Relaxed structures: RbLiBr2

One point defect at a time was put into RbLiBr2: Li vacancy; Li interstitial. The perfect cell has 40 atoms. Its lattice was held, and the atoms relaxed.

RbLiBr2 (Immm), relaxed in r2SCAN+D4 (our DFT code):
{"group": "Immm", "cell": {"a": 4.283, "b": 7.486, "c": 15.524}, "sites": [["Br", "4g", 0, 0.257, 0], ["Br", "4j", 0, 0.5, 0.3072], ["Li", "4i", 0, 0, 0.1023], ["Rb", "4i", 0, 0, 0.3653]]}

RbLiBr2 (Immm), relaxed in WC (SIESTA):
{"group": "Immm", "cell": {"a": 4.271, "b": 7.359, "c": 15.472}, "sites": [["Br", "4g", 0, 0.2628, 0], ["Br", "4j", 0, 0.5, 0.3051], ["Li", "4i", 0, 0, 0.1027], ["Rb", "4i", 0, 0, 0.3649]]}

A neutral Li vacancy in RbLiBr2 (Immm), 40-atom cell, spin-polarized, relaxed in r2SCAN (our DFT code):
39
Lattice="6.4546 3.7628 -7.7902 6.4546 3.7628 7.7902 8.6061 -7.5257 0" pbc="T T T"
Li 6.461 3.688 -6.169
Rb 12.909 0 -5.799
Rb 8.607 -0.201 -5.682
Br 8.606 3.763 -4.8
Br 12.966 -3.635 -4.75
Br 15.102 -0.058 -3.066
Br 10.716 0.058 -3.066
Br 6.429 0.108 -3.001
Rb 10.769 -3.777 -2.086
Rb 15.118 -3.67 -2.11
Rb 10.7 3.67 -2.11
Li 12.909 0 -1.928
Li 8.569 0.02 -1.599
Li 17.25 -0.02 -1.599
Li 4.319 0.123 -1.544
Br 8.578 -1.954 -0.077
Br 17.241 1.954 -0.077
Br 8.629 -5.687 -0.006
Br 17.312 -1.922 0.021
Br 4.28 -1.838 -0.006
Br 8.507 1.922 0.021
Br 12.914 -1.511 0.065
Br 12.905 1.511 0.065
Br 4.357 2.173 0.07
Br 12.855 5.352 0.07
Li 8.517 -0.046 1.607
Li 17.302 0.046 1.607
Li 4.296 0.075 1.621
Rb 10.757 -3.562 2.108
Rb 15.098 -3.419 2.176
Rb 10.721 3.419 2.176
Br 6.397 -0.128 3.041
Br 10.546 -0.055 3.057
Br 15.273 0.055 3.057
Br 12.935 -3.871 4.789
Br 8.606 3.763 4.869
Rb 12.909 0 5.509
Rb 8.595 0.014 5.705
Li 6.439 3.64 6.246

A neutral Li vacancy in RbLiBr2 (Immm), 40-atom cell, spin-polarized, relaxed in PBEsol (our DFT code):
39
Lattice="6.3955 3.7197 -7.7087 6.3955 3.7197 7.7087 8.5273 -7.4393 0" pbc="T T T"
Li 6.402 3.637 -6.099
Rb 12.791 0 -5.728
Rb 8.532 -0.205 -5.619
Br 12.854 -3.549 -4.687
Br 8.527 3.72 -4.742
Br 14.973 -0.064 -3.029
Br 6.365 0.115 -2.983
Br 10.609 0.064 -3.029
Rb 10.671 -3.72 -2.071
Rb 14.983 -3.593 -2.084
Rb 10.599 3.593 -2.084
Li 12.791 0 -1.897
Li 8.481 0.021 -1.584
Li 17.101 -0.021 -1.584
Li 4.279 0.138 -1.535
Br 8.488 -1.955 -0.082
Br 17.094 1.955 -0.082
Br 8.554 -5.622 -0.012
Br 17.185 -1.91 0.029
Br 4.237 -1.818 -0.012
Br 8.397 1.91 0.029
Br 12.79 -1.52 0.067
Br 12.792 1.52 0.067
Br 4.323 2.186 0.071
Br 12.731 5.254 0.071
Li 8.418 -0.059 1.588
Li 4.258 0.083 1.609
Li 17.164 0.059 1.588
Rb 10.655 -3.515 2.09
Rb 14.961 -3.322 2.157
Rb 10.621 3.322 2.157
Br 6.332 -0.17 3.022
Br 10.445 -0.073 3.019
Br 15.137 0.073 3.019
Br 12.821 -3.834 4.726
Br 8.527 3.72 4.808
Rb 12.791 0 5.438
Rb 8.515 0 5.638
Li 6.38 3.581 6.174

A neutral Li vacancy in RbLiBr2 (Immm), 40-atom cell, spin-polarized, relaxed in r2SCAN+D4 (our DFT code):
39
Lattice="6.4246 3.7428 -7.7622 6.4246 3.7428 7.7622 8.5661 -7.4856 0" pbc="T T T"
Li 6.431 3.663 -6.146
Rb 12.849 0 -5.774
Rb 8.565 -0.195 -5.664
Br 8.566 3.743 -4.78
Br 12.904 -3.634 -4.729
Br 15.032 -0.058 -3.057
Br 10.666 0.058 -3.057
Br 6.4 0.116 -2.995
Rb 10.717 -3.751 -2.079
Rb 15.046 -3.647 -2.1
Rb 10.653 3.647 -2.1
Li 12.849 0 -1.917
Li 8.528 0.023 -1.596
Li 17.17 -0.023 -1.596
Li 4.299 0.124 -1.543
Br 8.536 -1.944 -0.075
Br 17.163 1.944 -0.075
Br 8.588 -5.655 -0.004
Br 17.233 -1.916 0.022
Br 4.261 -1.83 -0.004
Br 8.466 1.916 0.022
Br 12.853 -1.51 0.068
Br 12.845 1.51 0.068
Br 4.337 2.164 0.067
Br 12.795 5.322 0.067
Li 8.483 -0.043 1.604
Li 17.215 0.043 1.604
Li 4.277 0.08 1.616
Rb 10.708 -3.548 2.098
Rb 15.027 -3.416 2.167
Rb 10.671 3.416 2.167
Br 6.37 -0.109 3.033
Br 10.511 -0.053 3.045
Br 15.187 0.053 3.045
Br 12.873 -3.859 4.767
Br 8.566 3.743 4.847
Rb 12.849 0 5.496
Rb 8.557 0.008 5.683
Li 6.408 3.619 6.219

A neutral Li vacancy in RbLiBr2 (Immm), 40-atom cell, spin-polarized, relaxed in WC (SIESTA):
39
Lattice="6.406 3.6793 -7.736 6.406 3.6793 7.736 8.5413 -7.3586 0" pbc="T T T"
Li 6.398 3.572 -6.115
Rb 12.812 0 -5.714
Rb 8.569 -0.153 -5.644
Br 12.88 -3.419 -4.655
Br 8.541 3.679 -4.737
Br 15.007 -0.051 -3.038
Br 10.617 0.051 -3.038
Br 6.379 0.226 -3.048
Rb 10.667 -3.663 -2.105
Rb 15.015 -3.492 -2.077
Rb 10.609 3.492 -2.077
Li 12.812 0 -1.867
Li 8.474 0.027 -1.587
Li 17.15 -0.027 -1.587
Li 4.298 0.181 -1.558
Br 8.476 -1.981 -0.092
Br 17.148 1.981 -0.092
Br 8.554 -5.555 -0.032
Br 4.258 -1.803 -0.032
Br 17.278 -1.915 0.061
Br 12.793 -1.576 0.088
Br 12.831 1.576 0.088
Br 8.346 1.915 0.061
Br 4.339 2.231 0.068
Br 12.743 5.128 0.068
Li 8.413 -0.087 1.603
Li 4.278 0.107 1.621
Li 17.211 0.087 1.603
Rb 10.649 -3.526 2.091
Rb 14.984 -3.226 2.166
Rb 10.64 3.226 2.166
Br 10.494 -0.129 3.008
Br 15.13 0.129 3.008
Br 6.338 -0.26 3.081
Br 12.839 -3.905 4.688
Br 8.541 3.679 4.791
Rb 12.812 0 5.446
Rb 8.551 -0.016 5.631
Li 6.378 3.499 6.178

A neutral Li interstitial in RbLiBr2 (Immm), 40-atom cell, relaxed in r2SCAN (our DFT code):
41
Lattice="6.4546 3.7628 -7.7902 6.4546 3.7628 7.7902 8.6061 -7.5257 0" pbc="T T T"
Li 6.481 3.756 -6.21
Rb 12.931 0.037 -5.658
Rb 8.561 0.099 -5.682
Br 8.617 3.75 -4.826
Br 13.002 -3.767 -4.734
Br 10.665 0.02 -3.055
Br 6.444 -0.001 -2.965
Br 15.06 -0.021 -2.789
Rb 10.736 -3.822 -2.132
Rb 6.499 3.65 -2.108
Rb 10.758 3.75 -2.146
Li 12.689 -0.029 -1.685
Li 17.433 0.009 -1.685
Li 4.304 -0.009 -1.573
Li 8.579 -0.007 -1.58
Br 8.557 -5.601 0
Br 4.322 -1.962 0
Br 8.658 -1.94 0
Br 13.016 -1.881 0
Br 17.125 -1.856 0
Li 15.061 -0.013 0
Br 13.004 1.836 0
Br 4.286 1.943 0
Br 8.675 1.944 0
Br 17.098 1.86 0
Br 12.834 5.567 0
Li 4.304 -0.009 1.573
Li 8.579 -0.007 1.58
Li 12.689 -0.029 1.685
Li 17.433 0.009 1.685
Rb 10.736 -3.822 2.132
Rb 6.499 3.65 2.108
Rb 10.758 3.75 2.146
Br 15.06 -0.021 2.789
Br 6.444 -0.001 2.965
Br 10.665 0.02 3.055
Br 13.002 -3.767 4.734
Br 8.617 3.75 4.826
Rb 12.931 0.037 5.658
Rb 8.561 0.099 5.682
Li 6.481 3.756 6.21

A neutral Li interstitial in RbLiBr2 (Immm), 40-atom cell, relaxed in PBEsol (our DFT code):
41
Lattice="6.3955 3.7197 -7.7087 6.3955 3.7197 7.7087 8.5273 -7.4393 0" pbc="T T T"
Li 6.419 3.713 -6.144
Rb 12.813 0.04 -5.595
Rb 8.48 0.101 -5.623
Br 8.538 3.711 -4.768
Br 12.887 -3.711 -4.67
Br 10.564 0.028 -3.037
Br 6.386 -0.008 -2.943
Br 14.922 -0.024 -2.758
Rb 10.638 -3.787 -2.114
Rb 6.442 3.607 -2.087
Rb 10.659 3.702 -2.129
Li 12.572 -0.031 -1.667
Li 17.273 0.011 -1.667
Li 4.265 -0.01 -1.558
Li 8.503 -0.008 -1.565
Br 8.475 -5.521 0
Br 4.283 -1.956 0
Br 8.586 -1.934 0
Br 12.902 -1.874 0
Br 16.967 -1.847 0
Li 14.923 -0.015 0
Br 12.888 1.826 0
Br 4.249 1.935 0
Br 8.6 1.936 0
Br 16.932 1.853 0
Br 12.708 5.487 0
Li 4.265 -0.01 1.558
Li 8.503 -0.008 1.565
Li 12.572 -0.031 1.667
Li 17.273 0.011 1.667
Rb 10.638 -3.787 2.114
Rb 6.442 3.607 2.087
Rb 10.659 3.702 2.129
Br 14.922 -0.024 2.758
Br 6.386 -0.008 2.943
Br 10.564 0.028 3.037
Br 12.887 -3.711 4.67
Br 8.538 3.711 4.768
Rb 12.813 0.04 5.595
Rb 8.48 0.101 5.623
Li 6.419 3.713 6.144

A neutral Li interstitial in RbLiBr2 (Immm), 40-atom cell, relaxed in r2SCAN+D4 (our DFT code):
41
Lattice="6.4246 3.7428 -7.7622 6.4246 3.7428 7.7622 8.5661 -7.4856 0" pbc="T T T"
Li 6.453 3.736 -6.185
Rb 8.52 0.096 -5.664
Rb 12.872 0.034 -5.637
Br 8.578 3.728 -4.803
Br 12.944 -3.75 -4.713
Br 6.413 0.001 -2.96
Br 10.614 0.011 -3.048
Br 14.99 -0.019 -2.786
Rb 10.685 -3.795 -2.125
Rb 6.47 3.633 -2.098
Rb 10.708 3.732 -2.137
Li 12.63 -0.027 -1.682
Li 17.352 0.009 -1.682
Li 4.283 -0.008 -1.57
Li 8.537 -0.008 -1.577
Br 8.519 -5.569 0
Br 4.303 -1.953 0
Br 8.615 -1.931 0
Br 12.952 -1.873 0
Br 17.05 -1.85 0
Li 14.991 -0.012 0
Br 12.937 1.831 0
Br 4.264 1.936 0
Br 8.638 1.935 0
Br 17.024 1.855 0
Br 12.775 5.536 0
Li 4.283 -0.008 1.57
Li 8.537 -0.008 1.577
Li 12.63 -0.027 1.682
Li 17.352 0.009 1.682
Rb 10.685 -3.795 2.125
Rb 6.47 3.633 2.098
Rb 10.708 3.732 2.137
Br 14.99 -0.019 2.786
Br 6.413 0.001 2.96
Br 10.614 0.011 3.048
Br 12.944 -3.75 4.713
Br 8.578 3.728 4.803
Rb 12.872 0.034 5.637
Rb 8.52 0.096 5.664
Li 6.453 3.736 6.185

A neutral Li interstitial in RbLiBr2 (Immm), 40-atom cell, relaxed in WC (SIESTA):
41
Lattice="6.406 3.6793 -7.736 6.406 3.6793 7.736 8.5413 -7.3586 0" pbc="T T T"
Li 6.432 3.666 -6.162
Rb 8.481 0.076 -5.646
Rb 12.841 0.052 -5.6
Br 8.553 3.673 -4.758
Br 12.928 -3.659 -4.642
Br 10.561 0.022 -3.092
Br 6.395 -0.01 -2.98
Br 14.946 -0.022 -2.774
Rb 10.676 3.662 -2.151
Rb 10.649 -3.76 -2.137
Rb 6.467 3.59 -2.091
Li 12.565 -0.039 -1.682
Li 17.33 0.019 -1.682
Li 4.272 -0.01 -1.565
Li 8.514 -0.003 -1.574
Br 8.48 -5.433 0
Br 4.287 -1.972 0
Br 8.606 -1.943 0
Br 12.93 -1.881 0
Br 17.004 -1.845 0
Li 14.947 -0.012 0
Br 12.899 1.825 0
Br 16.955 1.86 0
Br 4.259 1.951 0
Br 8.63 1.952 0
Br 12.715 5.389 0
Li 4.272 -0.01 1.565
Li 8.514 -0.003 1.574
Li 12.565 -0.039 1.682
Li 17.33 0.019 1.682
Rb 10.649 -3.76 2.137
Rb 6.467 3.59 2.091
Rb 10.676 3.662 2.151
Br 14.946 -0.022 2.774
Br 6.395 -0.01 2.98
Br 10.561 0.022 3.092
Br 12.928 -3.659 4.642
Br 8.553 3.673 4.758
Rb 8.481 0.076 5.646
Rb 12.841 0.052 5.6
Li 6.432 3.666 6.162
